La4ZrSi2O12 (R-3)

La4ZrSi2O12 was derived from La4Ti3O12 (R-3) by replacing Ti by Zr, then replacing 66.7% of the Zr by Si in an ordered pattern.

The geometry is from r2SCAN (VASP, 520 eV cutoff) under symmetry constraints. Single-point runs followed with the hybrid HSE06@PBE (GPAW). Values from PBEsol (VASP) and the machine-learned potential MACE-MPA-0 follow a separate relaxation.

Computing times, on virtual CPUs of a shared Intel Xeon server
Method | k-points | One run
r2SCAN (VASP) | 4×4×4 | not given
PBEsol (VASP) | 4×4×4 | not given
HSE06@PBE (GPAW) | 3×3×3 | 22 min on 6 CPUs
MACE-MPA-0 | n/a | 1 s on 1 CPU
One run is the wall time to compute the 19-atom cell from scratch, at fixed geometry with those k-points, plus any analysis of its bands, orbitals and charges, which differs between methods.

data_La4ZrSi2O12
_symmetry_space_group_name_H-M 'R-3'
_symmetry_Int_Tables_number 148
_cell_length_a 5.42
_cell_length_b 5.42
_cell_length_c 26.499
_cell_angle_alpha 90
_cell_angle_beta 90
_cell_angle_gamma 120
loop_
_atom_site_label
_atom_site_fract_x
_atom_site_fract_y
_atom_site_fract_z
O1 0.0103 0.5491 0.1207
O2 0.1418 0.3572 0.0447
Zr1 0 0 0
Si1 0 0 0.4219
La1 0 0 0.137
La2 0 0 0.2823

La has 6 O at 2.46 to 2.59 Å; Zr has 6 O at 2.06 Å; Si has 6 O at 1.76 to 1.87 Å.

At 0 K, MACE-MPA-0 finds no imaginary vibration in a supercell of 76 atoms.

Property | Method and value
Band gap (eV) | r2SCAN gives 4.37, HSE06@PBE gives 6.24, PBEsol gives 3.85
Formation energy (eV/atom) | r2SCAN gives −3.524, PBEsol gives −3.337, MACE-MPA-0 gives −3.316
Volume per atom (Å³) | r2SCAN gives 11.83, PBEsol gives 11.65, MACE-MPA-0 gives 12.01
Bulk modulus (GPa) | MACE-MPA-0 gives 166
Harmonic-mean hole mass (m_e) | PBEsol gives 1.48

In r2SCAN the gap is direct; the valence edge is mainly O p; the conduction edge is mainly Zr d, La f and La d. mBJ in the program VASP has no result, as it failed a test of convergence.